Relaxed structures: MnCr2TiSe6

In MnCr2TiSe6, every Mn atom was replaced by Co or Ni. Each began in the structure of MnCr2TiSe6, and the atoms and the lattice relaxed within its symmetry.

MnCr2TiSe6 (R3), spin-polarized, relaxed in PBEsol (VASP):
{"group": "R3", "cell": {"a": 6.194, "c": 17.035}, "sites": [["Cr", "3a", 0, 0, 0.1782], ["Cr", "3a", 0, 0, 0.6791], ["Mn", "3a", 0, 0, 0.0079], ["Se", "9b", 0.0051, 0.6715, 0.2602], ["Se", "9b", 0.0072, 0.3361, 0.7588], ["Ti", "3a", 0, 0, 0.5094]]}

CoCr2TiSe6 (R3), spin-polarized, relaxed in PBEsol (VASP):
{"group": "R3", "cell": {"a": 6.155, "c": 16.576}, "sites": [["Co", "3a", 0, 0, 0.0039], ["Cr", "3a", 0, 0, 0.1852], ["Cr", "3a", 0, 0, 0.6807], ["Se", "9b", 0.0116, 0.6732, 0.5952], ["Se", "9b", 0.0184, 0.3493, 0.7563], ["Ti", "3a", 0, 0, 0.5071]]}

NiCr2TiSe6 (R3), spin-polarized, relaxed in PBEsol (VASP):
{"group": "R3", "cell": {"a": 6.188, "c": 16.619}, "sites": [["Cr", "3a", 0, 0, 0.3189], ["Cr", "3a", 0, 0, 0.8166], ["Ni", "3a", 0, 0, 0.9983], ["Se", "9b", 0.0035, 0.3211, 0.909], ["Se", "9b", 0.0052, 0.6699, 0.0716], ["Ti", "3a", 0, 0, 0.493]]}
